Relaxed structures: SnSb2Se2Te2

Sheets with different numbers of (0001) layers were taken from layered SnSb2Se2Te2, stacked as in the bulk. Indices refer to the conventional cell of the ordered crystal (R3m). Each sheet stands free in vacuum, and its atoms and in-plane lattice relaxed.

SnSb2Se2Te2 (R3m), relaxed in PBE+D3(BJ) (VASP):
{"group": "R3m", "cell": {"a": 4.202, "c": 39.63}, "sites": [["Sb", "3a", 0, 0, 0.4223], ["Sb", "3a", 0, 0, 0.9999], ["Se", "3a", 0, 0, 0.2948], ["Se", "3a", 0, 0, 0.7092], ["Sn", "3a", 0, 0, 0.5753], ["Te", "3a", 0, 0, 0.1324], ["Te", "3a", 0, 0, 0.8661]]}

A sheet of SnSb2Se2Te2 (R3m), 1 layer, relaxed in PBE+D3(BJ) (VASP):
7
Lattice="4.1766 0 0 -2.0883 3.617 0 0 0 23.5534" pbc="T T F"
Te 0 0 6.467
Sb 2.088 1.206 8.207
Se 0 2.411 10.005
Sb 0 0 11.752
Se 2.088 1.206 13.272
Sn 0 2.411 15.426
Te 0 0 17.096

A sheet of SnSb2Se2Te2 (R3m), 2 layers, relaxed in PBE+D3(BJ) (VASP):
14
Lattice="4.1891 0 0 -2.0946 3.6279 0 0 0 36.7658" pbc="T T F"
Te 0 0 6.452
Sb 2.095 1.209 8.181
Se 0 2.419 9.98
Sb 0 0 11.703
Se 2.095 1.209 13.22
Sn 0 2.419 15.329
Te 0 0 17.009
Te 2.095 1.209 19.741
Sb 0 2.419 21.477
Se 0 0 23.285
Sb 2.095 1.209 25.015
Se 0 2.419 26.529
Sn 0 0 28.677
Te 2.095 1.209 30.339
